Relaxed structures: CrTaO4

Films of CrTaO4 with (010) faces were cut to different thicknesses. Each has the bulk's composition, and bare surfaces. Indices refer to the conventional cell of the ordered crystal (Cmmm). On the tetragonal axes of the simpler crystal in which Cr and Ta aren't told apart, (010) is of the type {110}. The in-plane lattice was held at the bulk's, and all atoms relaxed.

The (010) surface of CrTaO4 (Cmmm), 6.6 Å film, spin-polarized, relaxed in PBEsol (Quantum ESPRESSO):
12
Lattice="6.4497 0 0 0 3.0392 0 0 0 18.8694" pbc="T T F"
O 3.225 1.52 6.469
Ta 3.225 0 7.638
O 1.229 0 7.74
O 5.22 0 7.74
Cr 0 1.52 7.961
O 3.225 1.52 9.041
O 0 1.52 9.828
Cr 3.225 1.52 10.908
O 1.996 0 11.13
O 4.454 0 11.13
Ta 0 0 11.232
O 0 1.52 12.4

The (010) surface of CrTaO4 (Cmmm), 9.8 Å film, spin-polarized, relaxed in PBEsol (Quantum ESPRESSO):
18
Lattice="6.4497 0 0 0 3.0392 0 0 0 22.1478" pbc="T T F"
O 3.225 1.52 6.544
O 1.22 0 7.712
Ta 3.225 0 7.721
O 5.229 0 7.712
Cr 0 1.52 7.871
O 3.225 1.52 9.113
O 0 1.52 9.764
Ta 0 0 11.074
O 1.966 0 11.074
O 4.484 0 11.074
Cr 3.225 1.52 11.074
O 0 1.52 12.383
O 3.225 1.52 13.035
Cr 0 1.52 14.277
O 1.22 0 14.435
Ta 3.225 0 14.427
O 5.229 0 14.435
O 3.225 1.52 15.603

The (010) surface of CrTaO4 (Cmmm), 13.1 Å film, spin-polarized, relaxed in PBEsol (Quantum ESPRESSO):
24
Lattice="6.4497 0 0 0 3.0392 0 0 0 25.4261" pbc="T T F"
O 3.225 1.52 6.504
O 1.221 0 7.718
Ta 3.225 0 7.679
O 5.229 0 7.718
Cr 0 1.52 7.907
O 3.225 1.52 9.071
O 0 1.52 9.798
Cr 3.225 1.52 10.997
Ta 0 0 11.128
O 1.967 0 11.053
O 4.483 0 11.053
O 0 1.52 12.399
O 3.225 1.52 13.027
Ta 3.225 0 14.298
O 1.258 0 14.373
O 5.192 0 14.373
Cr 0 1.52 14.429
O 3.225 1.52 15.628
O 0 1.52 16.356
Cr 3.225 1.52 17.519
Ta 0 0 17.747
O 2.004 0 17.708
O 4.446 0 17.708
O 0 1.52 18.922
